Orthorhombic PtAuGe2 from first principles

This crystal was built from IrCuGe2 (Pmn21; itself made from PtSi by substitution) by replacing Ir by Pt, then replacing Cu by Au.

We optimised the atoms and lattice with plane-wave PBEsol in VASP, keeping the symmetry. For comparison we relaxed it with the machine-learned potential SevenNet-l3i5.

Computing times, on virtual CPUs of a shared server
Method | k-points | One run
PBEsol (VASP) | 11×8×6 | not given
r2SCAN (GPAW) | 11×8×6 | 4.9 min on 8 CPUs
SevenNet-l3i5 | n/a | under 1 s on 1 CPU
One run is the wall time to compute the 8-atom cell from scratch, at fixed geometry with those k-points, plus any analysis of its bands, orbitals and charges, which differs between methods.

The density of states is a broadened average over interpolated bands, and can be 20% or more from the value at the Fermi level itself.

The crystal is orthorhombic (Pnnm). Its primitive cell in POSCAR format:
PtAuGe2
1.0
3.8619 0 0
0 5.5581 0
0 0 6.6715
Au Ge Pt
2 4 2
Direct
0 0.25 0.75
0.5 0.75 0.25
0.5 0.9898 0.9153
0 0.4898 0.0847
0.5 0.5102 0.5847
0 0.0102 0.4153
0.5 0.25 0.25
0 0.75 0.75

Property | PBEsol | SevenNet-l3i5
Formation energy (eV/atom) | −0.196 | −0.229
Volume per atom (Å³) | 17.90 | 18.81
Bulk modulus (GPa) | n/a | 111
Density of states at E_F (states/eV per atom) | 0.38 | n/a

It has no band gap in PBEsol.

At 0 K, SevenNet-l3i5 finds a vibration that is very soft or unstable.